Crystal record: Y2In3Ga3Sb8 (P3m1)

This crystal was built from Sc2In3Ga3N8 (P3m1; itself made from InN by substitution) by replacing Sc by Y, then replacing N by Sb.

Method
The geometry is from r2SCAN (our DFT code, 500 eV cutoff) under symmetry constraints. Single-point runs followed with the hybrid HSE06 (VASP). Values from PBEsol (our DFT code) follow a separate relaxation.

Computing times, on virtual CPUs of a shared AMD EPYC server
Method | k-points | One run
r2SCAN (our DFT code) | 6×6×1 | 44 s on 2 CPUs
PBEsol (our DFT code) | 6×6×1 | 46 s on 1 CPU
SCAN (VASP) | 6×6×1 | not given
mTASK (VASP) | 6×6×1 | not given
HSE06 (VASP) | 3×3×1 | not given
One run is the wall time to compute the 16-atom cell from scratch, at fixed geometry with those k-points, plus any analysis of its bands, orbitals and charges, which differs between methods.

A machine-learned potential finds that this structure, once disturbed, distorts and gains at least 84 meV per atom. Spin-orbit coupling is left out of the properties listed below, though the crystal holds Sb.

Structure
The crystal is trigonal (P3m1). Its primitive cell in extended XYZ format, in Å:
16
Lattice="4.5383 0 0 -2.2692 3.9303 0 0 0 30.7936" pbc="T T T"
Sb 0 0 6.797
Sb 2.269 1.31 3.317
Sb 0 0 14.504
Sb 2.269 1.31 10.645
Sb 0 0 21.481
Sb 2.269 1.31 18.018
Sb 0 0 30.198
Sb 2.269 1.31 25.82
Y 0 0 27.15
Y 2.269 1.31 22.815
Ga 0 0 4.119
Ga 0 0 18.823
Ga 2.269 1.31 15.333
In 2.269 1.31 0.468
In 0 0 11.66
In 2.269 1.31 7.812

Y has 4 Sb at 2.94 to 3.05 Å; In has 4 Sb at 2.81 to 2.85 Å; Ga has 4 Sb at 2.66 to 2.75 Å.

Stability
At 0 K, r2SCAN finds a vibration that is very soft or unstable.

Properties
Band gap (eV): r2SCAN gives 0.00, HSE06 gives 0.23, PBEsol gives 0.00
Formation energy (eV/atom): r2SCAN gives −0.332, PBEsol gives −0.162
Volume per atom (Å³): r2SCAN gives 34.33, PBEsol gives 33.61
Highest TO phonon at Γ (cm⁻¹): r2SCAN gives 212, PBEsol gives 209

It has no band gap in r2SCAN.